Relaxed structures: RbScTe2

One point defect at a time was put into RbScTe2: Sc vacancy; Rb vacancy; Rb interstitial. The perfect cell has 32 atoms. Its lattice was held, and the atoms relaxed.

RbScTe2 (P63/mmc), relaxed in r2SCAN:
{"group": "P6_3/mmc", "cell": {"a": 4.328, "c": 16.913}, "sites": [["Rb", "2d", "1/3", "2/3", 0.75], ["Sc", "2a", 0, 0, 0], ["Te", "4f", "1/3", "2/3", 0.0949]]}

A neutral Sc vacancy in RbScTe2 (P63/mmc), 32-atom cell, spin-polarized, relaxed in r2SCAN:
{"group": "P-3m1", "cell": {"a": 8.657, "c": 16.913}, "sites": [["Rb", "2d", "1/3", "2/3", 0.7459], ["Rb", "6i", 0.1649, 0.3298, 0.2472], ["Sc", "1b", 0, 0, 0.5], ["Sc", "3e", 0, 0.5, 0], ["Sc", "3f", 0, 0.5, 0.5], ["Te", "2d", "1/3", "2/3", 0.0973], ["Te", "2d", "1/3", "2/3", 0.4046], ["Te", "6i", 0.1662, 0.3323, 0.5947], ["Te", "6i", 0.1743, 0.3486, 0.9073]]}

A neutral Sc vacancy in RbScTe2 (P63/mmc), 32-atom cell, spin-polarized, relaxed in PBEsol:
{"group": "P-3m1", "cell": {"a": 8.518, "c": 16.702}, "sites": [["Rb", "2d", "1/3", "2/3", 0.7497], ["Rb", "6i", 0.1648, 0.3296, 0.2458], ["Sc", "1b", 0, 0, 0.5], ["Sc", "3e", 0, 0.5, 0], ["Sc", "3f", 0, 0.5, 0.5], ["Te", "2d", "1/3", "2/3", 0.0972], ["Te", "2d", "1/3", "2/3", 0.4039], ["Te", "6i", 0.1663, 0.3327, 0.5955], ["Te", "6i", 0.1713, 0.3425, 0.9081]]}

A neutral Rb vacancy in RbScTe2 (P63/mmc), 32-atom cell, relaxed in r2SCAN:
{"group": "P-6m2", "cell": {"a": 8.657, "c": 16.913}, "sites": [["Rb", "1f", "2/3", "1/3", 0.5], ["Rb", "3j", 0.5003, 0.0006, 0], ["Rb", "3k", 0.1671, 0.3342, 0.5], ["Sc", "2h", "1/3", "2/3", 0.2491], ["Sc", "6n", 0.3317, 0.1658, 0.2497], ["Te", "2g", 0, 0, 0.3461], ["Te", "2i", "2/3", "1/3", 0.1564], ["Te", "6n", 0.1657, 0.3315, 0.156], ["Te", "6n", 0.5002, 0.0004, 0.3455]]}

A neutral Rb vacancy in RbScTe2 (P63/mmc), 32-atom cell, relaxed in PBEsol:
{"group": "P-6m2", "cell": {"a": 8.518, "c": 16.702}, "sites": [["Rb", "1f", "2/3", "1/3", 0.5], ["Rb", "3j", 0.5003, 0.0007, 0], ["Rb", "3k", 0.1672, 0.3343, 0.5], ["Sc", "2h", "1/3", "2/3", 0.2488], ["Sc", "6n", 0.3317, 0.1659, 0.2498], ["Te", "2g", 0, 0, 0.3468], ["Te", "2i", "2/3", "1/3", 0.1558], ["Te", "6n", 0.1654, 0.3308, 0.1551], ["Te", "6n", 0.5001, 0.0001, 0.346]]}

A neutral Rb interstitial in RbScTe2 (P63/mmc), 32-atom cell, spin-polarized, relaxed in r2SCAN:
{"group": "P-6", "cell": {"a": 8.657, "c": 16.913}, "sites": [["Rb", "1b", 0, 0, 0.5], ["Rb", "1c", "1/3", "2/3", 0], ["Rb", "1f", "2/3", "1/3", 0.5], ["Rb", "3j", 0.3349, 0.1663, 0], ["Rb", "3k", 0.0821, 0.4409, 0.5], ["Sc", "2i", "2/3", "1/3", 0.2484], ["Sc", "6l", 0.1617, 0.3304, 0.247], ["Te", "2g", 0, 0, 0.153], ["Te", "2h", "1/3", "2/3", 0.3371], ["Te", "6l", 0.3336, 0.1784, 0.3469], ["Te", "6l", 0.4993, 0.4978, 0.1541]]}

A neutral Rb interstitial in RbScTe2 (P63/mmc), 32-atom cell, spin-polarized, relaxed in PBEsol:
{"group": "P-6", "cell": {"a": 8.518, "c": 16.702}, "sites": [["Rb", "1b", 0, 0, 0.5], ["Rb", "1c", "1/3", "2/3", 0], ["Rb", "1f", "2/3", "1/3", 0.5], ["Rb", "3j", 0.3356, 0.1657, 0], ["Rb", "3k", 0.0814, 0.4428, 0.5], ["Sc", "2i", "2/3", "1/3", 0.2485], ["Sc", "6l", 0.16, 0.3294, 0.2471], ["Te", "2g", 0, 0, 0.1518], ["Te", "2h", "1/3", "2/3", 0.3372], ["Te", "6l", 0.3336, 0.1791, 0.3476], ["Te", "6l", 0.4982, 0.4969, 0.1536]]}
